Relaxed structures from a DFT study of Mo on In's site in In2O3 (Ia-3)

They can include metastable forms and reference structures, such as a clean host or a free molecule. Learned potentials proposed many of the starting structures, and made any amorphous part.

A periodic cell (In31MoO48, net moment 1 μB), relaxed in DD-RSH-CAM:
80
Lattice="0 0 -10.1568 0 10.1568 0 10.1568 0 0" pbc="T T T"
In 2.524 2.875 -10.151
O 6.492 3.721 -9.18
O 1.416 6.451 -9.178
O 8.79 8.802 -9.185
O 3.568 1.224 -9.055
O 9.188 1.404 -8.817
O 0.973 3.67 -8.815
O 6.044 6.494 -8.834
O 4.073 8.789 -8.779
O 6.411 0.968 -8.744
O 3.731 4.048 -8.737
O 8.804 6.04 -8.748
O 1.426 9.233 -8.673
In 10.149 7.591 -7.956
In 5.094 2.528 -7.939
In 2.202 5.07 -7.622
In 7.272 5.068 -7.622
Mo 2.863 10.138 -7.631
In 7.968 10.148 -7.623
In 10.154 2.541 -7.286
In 5.095 7.608 -7.306
O 1.419 0.917 -6.553
O 4.077 1.347 -6.47
O 8.806 4.094 -6.498
O 3.731 6.091 -6.505
O 6.41 9.169 -6.503
O 6.043 3.645 -6.413
O 0.972 6.468 -6.428
O 9.187 8.731 -6.429
O 3.569 8.915 -6.194
O 8.783 1.333 -6.06
O 1.42 3.697 -6.066
O 6.495 6.416 -6.067
In 5.101 0.004 -5.086
In 2.553 2.189 -5.077
In 7.632 2.874 -5.079
In -0.001 5.059 -5.077
In 5.087 5.083 -5.077
In 2.525 7.262 -5.092
In 7.622 7.944 -5.079
In 0.008 10.138 -5.077
O 6.509 1.339 -4.113
O 3.673 3.729 -4.111
O 8.743 6.412 -4.11
O 1.437 8.797 -4.109
O 0.99 1.397 -3.755
O 4.096 6.508 -3.753
O 3.747 0.959 -3.685
O 9.191 3.648 -3.738
O 6.428 4.096 -3.665
O 1.345 6.04 -3.668
O 6.047 8.733 -3.748
O 8.82 9.168 -3.662
In 5.087 2.534 -2.887
In 0.006 7.606 -2.88
In 2.88 5.066 -2.546
In 7.965 5.069 -2.546
In 2.213 10.148 -2.544
In 7.283 10.146 -2.544
In 0.007 2.532 -2.209
In 5.092 7.601 -2.205
O 8.818 0.972 -1.426
O 1.344 4.098 -1.417
O 6.428 6.038 -1.424
O 9.192 6.49 -1.351
O 3.747 9.172 -1.409
O 6.043 1.401 -1.342
O 4.096 3.626 -1.336
O 0.99 8.74 -1.325
O 1.437 1.34 -0.976
O 8.742 3.725 -0.98
O 3.673 6.405 -0.979
O 6.509 8.797 -0.972
In 0.005 0.003 -0.015
In 7.621 2.192 -0.01
In 5.085 5.053 -0.012
In 10.155 5.076 -0.011
In 7.633 7.264 -0.01
In 2.555 7.944 -0.019
In 5.098 10.133 -0.004
